Relaxed structures: Si4Sn3Ge

The amount of Sb in Si4Sn3Ge was varied, by putting it in place of one Sn atom in cells of 32 and 16 atoms. In each cell the atoms and the lattice relaxed.

Sb substituting for Sn in Si4Sn3Ge (P-43m), 8.33% Sb, relaxed in r2SCAN (VASP):
{"group": "I-42m", "cell": {"a": 11.835, "c": 11.77}, "sites": [["Ge", "8i", 0.2495, 0.2495, 0.0015], ["Sb", "2b", 0, 0, 0.5], ["Si", "8i", 0.1298, 0.1298, 0.8804], ["Si", "8i", 0.1315, 0.1315, 0.379], ["Si", "16j", 0.1295, 0.3697, 0.1206], ["Sn", "2a", 0, 0, 0], ["Sn", "4c", 0, 0.5, 0], ["Sn", "16j", 0.0016, 0.25, 0.7501]]}

Sb substituting for Sn in Si4Sn3Ge (P-43m), 8.33% Sb, relaxed in PBEsol (GPAW):
{"group": "I-42m", "cell": {"a": 11.8, "c": 11.75}, "sites": [["Ge", "8i", 0.2496, 0.2496, 0.0017], ["Sb", "2b", 0, 0, 0.5], ["Si", "8i", 0.1298, 0.1298, 0.8804], ["Si", "8i", 0.1312, 0.1312, 0.3787], ["Si", "16j", 0.1293, 0.3698, 0.1208], ["Sn", "2a", 0, 0, 0], ["Sn", "4c", 0, 0.5, 0], ["Sn", "16j", 0.0016, 0.2499, 0.7501]]}

Sb substituting for Sn in Si4Sn3Ge (P-43m), 16.7% Sb, relaxed in r2SCAN (VASP):
{"group": "I-4m2", "cell": {"a": 8.402, "c": 11.7}, "sites": [["Ge", "4f", 0, 0.5, 0.0022], ["Sb", "2a", 0, 0, 0], ["Si", "8i", 0, 0.2589, 0.3801], ["Si", "8i", 0, 0.2648, 0.8787], ["Sn", "2b", 0, 0, 0.5], ["Sn", "8h", 0.2485, 0.2515, 0.25]]}

Sb substituting for Sn in Si4Sn3Ge (P-43m), 16.7% Sb, relaxed in PBEsol (GPAW):
{"group": "I-4m2", "cell": {"a": 8.372, "c": 11.685}, "sites": [["Ge", "4f", 0, 0.5, 0.0022], ["Sb", "2a", 0, 0, 0], ["Si", "8i", 0, 0.2586, 0.3802], ["Si", "8i", 0, 0.2641, 0.8782], ["Sn", "2b", 0, 0, 0.5], ["Sn", "8h", 0.2482, 0.2518, 0.25]]}
